Relaxed structures: Fe5Co2

A uniaxial stress strained Fe5Co2 along [010]. Positive strain is tensile. The atoms and the rest of the lattice relaxed, so that the only stress is the imposed one.

Fe5Co2 (C2/m), spin-polarized, relaxed in PBEsol (VASP):
{"group": "C2/m", "cell": {"a": 8.856, "b": 2.799, "c": 6.273, "beta": 98.23}, "sites": [["Co", "4i", 0.2138, 0.5, 0.143], ["Fe", "2a", 0, 0, 0], ["Fe", "4i", 0.0724, 0.5, 0.7151], ["Fe", "4i", 0.1429, 0, 0.4271]]}

Fe5Co2 (C2/m), -1.5% uniaxial strain along [010], spin-polarized, relaxed in PBEsol (VASP):
{"group": "C2/m", "cell": {"a": 8.902, "b": 2.757, "c": 6.305, "beta": 98.21}, "sites": [["Co", "4i", 0.2137, 0.5, 0.1429], ["Fe", "2a", 0, 0, 0], ["Fe", "4i", 0.0724, 0.5, 0.7152], ["Fe", "4i", 0.1429, 0, 0.4271]]}

Fe5Co2 (C2/m), +1.5% uniaxial strain along [010], spin-polarized, relaxed in PBEsol (VASP):
{"group": "C2/m", "cell": {"a": 8.81, "b": 2.841, "c": 6.241, "beta": 98.24}, "sites": [["Co", "4i", 0.2138, 0.5, 0.143], ["Fe", "2a", 0, 0, 0], ["Fe", "4i", 0.0725, 0.5, 0.7152], ["Fe", "4i", 0.1428, 0, 0.4271]]}

Fe5Co2 (C2/m), +3% uniaxial strain along [010], spin-polarized, relaxed in PBEsol (VASP):
{"group": "C2/m", "cell": {"a": 8.764, "b": 2.883, "c": 6.209, "beta": 98.24}, "sites": [["Co", "4i", 0.2138, 0.5, 0.143], ["Fe", "2a", 0, 0, 0], ["Fe", "4i", 0.0725, 0.5, 0.7152], ["Fe", "4i", 0.1428, 0, 0.4272]]}

Fe5Co2 (C2/m), +3% uniaxial strain along [010], other dimensions held, spin-polarized, relaxed in PBEsol (VASP):
{"group": "C2/m", "cell": {"a": 8.856, "b": 2.883, "c": 6.273, "beta": 98.23}, "sites": [["Co", "4i", 0.2138, 0.5, 0.1428], ["Fe", "2a", 0, 0, 0], ["Fe", "4i", 0.0727, 0.5, 0.7152], ["Fe", "4i", 0.1428, 0, 0.4268]]}
